Crystal record: HfMnPb2Si2 (C2/m)

This crystal was derived from NbMnPb2Si2 (C2/m; itself made from CrSi2 by substitution) by replacing Nb by Hf.

How was it computed?
The geometry is from PBEsol (GPAW, 550 eV cutoff) under symmetry constraints. Single-point runs followed with SCAN (VASP).

Computing times, on virtual CPUs of a shared server
Method | k-points | One run
PBEsol (GPAW) | 10×10×5 | 2.8 min on 8 CPUs
SCAN (VASP) | 10×10×5 | not given
One run is the wall time to compute the 6-atom cell from scratch, at fixed geometry with those k-points, plus any analysis of its bands, orbitals and charges, which differs between methods.

A machine-learned potential finds that this structure, once disturbed, distorts and gains at least 152 meV per atom. The density of states is a broadened average over interpolated bands, and can be 20% or more from the value at the Fermi level itself. The formation energy's elemental references include antiferromagnetic fcc Mn. The spins were started parallel, and another order may lie lower.

Where are the atoms?
Monoclinic, C2/m (No. 12), with a = 9.232 Å, b = 3.643 Å, c = 7.457 Å, β = 106.7°
Si 4i (0.314, 0, 0.607)
Mn 2a (0, 0, 0)
Hf 2c (0, 0, 1/2)
Pb 4i (0.345, 0, 0.169)

What does the calculation predict?
Formation energy (eV/atom): PBEsol gives 0.190
Spin moment per atom (μB): PBEsol gives 0.56, SCAN gives 0.63
Volume per atom (Å³): PBEsol gives 20.02
Density of states at E_F (states/eV per atom): PBEsol gives 0.62, SCAN gives 0.50

It has no band gap in PBEsol, and the states at the Fermi level are mainly Mn d and Hf d. The machine-learned potential PET-OMat-S has no result, as it relaxes the parent to another structure.

What is known of its stability?
In PBEsol it is unstable against its elements.